Computed properties of TaMo2ReS8 (Imm2)

The starting structure is that of MoS2 (P6_3/mmc), with 1/4 of the Mo replaced by Re and 1/4 of the Mo replaced by Ta in one ordered arrangement.

Structure relaxed by PBE+D3(BJ) in the program VASP.

Computing times, on virtual CPUs of a shared server
Method | k-points | One run
PBE+D3(BJ) (VASP) | 8×8×8 | 2.6 min on 6 CPUs
r2SCAN+rVV10 (VASP) | 8×8×8 | 4.1 min on 16 CPUs
One run is the wall time to compute the 12-atom cell from scratch, at fixed geometry with those k-points, plus any analysis of its bands, orbitals and charges, which differs between methods.

The formation energy's elemental references include the S8 molecule.

{"space_group": "Imm2 (No. 44)", "abc_angstrom": [3.164, 24.206, 5.479], "angles": [90, 90, 90], "sites": [["S", "4d", 0, 0.4338, 0.3398], ["S", "4d", 0, 0.1855, 0.667], ["S", "4d", 0, 0.3144, 0.6683], ["S", "4d", 0, 0.0647, 0.3261], ["Mo", "4d", 0, 0.2502, 0.3343], ["Ta", "2a", 0, 0, 0.665], ["Re", "2b", 0.5, 0, 0.1639]]}

Ta has 6 S at 2.43 to 2.45 Å; Re has 6 S at 2.39 to 2.40 Å; Mo has 6 S at 2.40 Å.

Method | Formation energy (eV/atom)
PBE+D3(BJ) | −1.007